Computed properties of K3SbTe3 (R3m)

K3SbTe3 was modelled from Cs3SbTe3 (R3m) by replacing Cs by K.

How was it computed?
The geometry is from PBEsol (our DFT code, 420 eV cutoff) under symmetry constraints. Single-point runs followed with G0W0@r2SCAN (VASP) and MGGAC (VASP). Values from the machine-learned potential MACE-MPA-0 follow a separate relaxation.

Computing times, on virtual CPUs of a shared AMD EPYC server
Method | k-points | One run
PBEsol (our DFT code) | 5×5×5 | 28 s on 1 CPU
MGGAC (VASP) | 5×5×5 | not given
r2SCAN (VASP) | 5×5×5 | not given
B3PW91 (VASP) | 3×3×3 | not given
HSE06 (VASP) | 3×3×3 | not given
HSE06 (our DFT code) | 3×3×3 | 59 s on 1 CPU
G0W0@r2SCAN (VASP) | 4×4×4 | not given
evGW0@PBEsol (VASP) | 2×2×2 | not given
MACE-MPA-0 | n/a | under 1 s on 1 CPU
One run is the wall time to compute the 7-atom cell from scratch, at fixed geometry with those k-points, plus any analysis of its bands, orbitals and charges, which differs between methods. Semilocal runs correct the energies, forces and stresses of B3PW91 (VASP), HSE06 (VASP) and HSE06 (our DFT code) for a coarse k-mesh, and a single run's time leaves them out.

The G0W0@r2SCAN gap is rough, as its basis and k-mesh aren't fully converged. Spin-orbit coupling is left out of the properties listed below, though the crystal holds Sb and Te. MGGAC is a meta-GGA whose exchange comes from a model hole and depends on the kinetic energy density alone.

Where are the atoms?
The crystal is trigonal, R3m (No. 160, hexagonal axes), with a = 11.343 Å, c = 7.124 Å. Its sites are Sb 3a (0, 0, 0.334); Te 9b (0.2057, 0.4115, 0.173); K 9b (0.2893, 0.1446, 0.004).

What is known of its stability?
At 0 K, PBEsol finds no imaginary vibration at the zone centre.

What does the calculation predict?
Property | Method and value
Band gap (eV) | PBEsol gives 0.73, G0W0@r2SCAN gives 1.97, MGGAC gives 1.54
Formation energy (eV/atom) | PBEsol gives −0.710, MACE-MPA-0 gives −0.778
Volume per atom (Å³) | PBEsol gives 37.80, MACE-MPA-0 gives 41.40
Bulk modulus (GPa) | PBEsol gives 14, MACE-MPA-0 gives 11
Harmonic-mean electron mass (m_e) | PBEsol gives 0.548, MGGAC gives 0.584
Harmonic-mean hole mass (m_e) | PBEsol gives 0.69, MGGAC gives 0.76
Shear modulus (GPa) | PBEsol gives 7, MACE-MPA-0 gives 4
Debye temperature from elasticity (K) | PBEsol gives 136, MACE-MPA-0 gives 101

In PBEsol the gap is direct; the valence edge is mainly Te p; the conduction edge is mainly Te p and Sb p. The self-consistent evGW0@PBEsol in the program VASP gives a band gap of 1.97 eV.